Relaxed structures: Al3As2Sb

In Al3As2Sb, a fraction x of the Sb atoms was replaced by P. Every composition used one cell of 12 atoms with 2 of these sites, and the atoms and the lattice relaxed.

Al3As2Sb (I-4m2), relaxed in MS2 (GPAW):
{"group": "I-4m2", "cell": {"a": 4.131, "c": 17.532}, "sites": [["Al", "2a", 0, 0, 0], ["Al", "4e", 0, 0, 0.342], ["As", "4f", 0, 0.5, 0.5788], ["Sb", "2c", 0, 0.5, 0.25]]}

Al6As4SbP (C222), relaxed in PBEsol (VASP):
{"group": "C222", "cell": {"a": 5.73, "b": 17.14, "c": 5.728}, "sites": [["Al", "4k", 0.25, 0.25, 0.7591], ["Al", "8l", 0.2348, 0.0856, 0.2685], ["As", "4g", 0, 0.166, 0], ["As", "4h", 0, 0.3304, 0.5], ["P", "2d", 0, 0, 0.5], ["Sb", "2b", 0, 0.5, 0]]}

Al6As4SbP (C222), relaxed in LDA (CP2K):
{"group": "C222", "cell": {"a": 5.678, "b": 16.996, "c": 5.677}, "sites": [["Al", "4k", 0.25, 0.25, 0.7588], ["Al", "8l", 0.2355, 0.0854, 0.2675], ["As", "4g", 0, 0.1661, 0], ["As", "4h", 0, 0.3305, 0.5], ["P", "2d", 0, 0, 0.5], ["Sb", "2b", 0, 0.5, 0]]}

Al3As2P (I-4m2), relaxed in MS2 (GPAW):
{"group": "I-4m2", "cell": {"a": 3.969, "c": 16.84}, "sites": [["Al", "2a", 0, 0, 0], ["Al", "4e", 0, 0, 0.3294], ["As", "4f", 0, 0.5, 0.5853], ["P", "2c", 0, 0.5, 0.25]]}
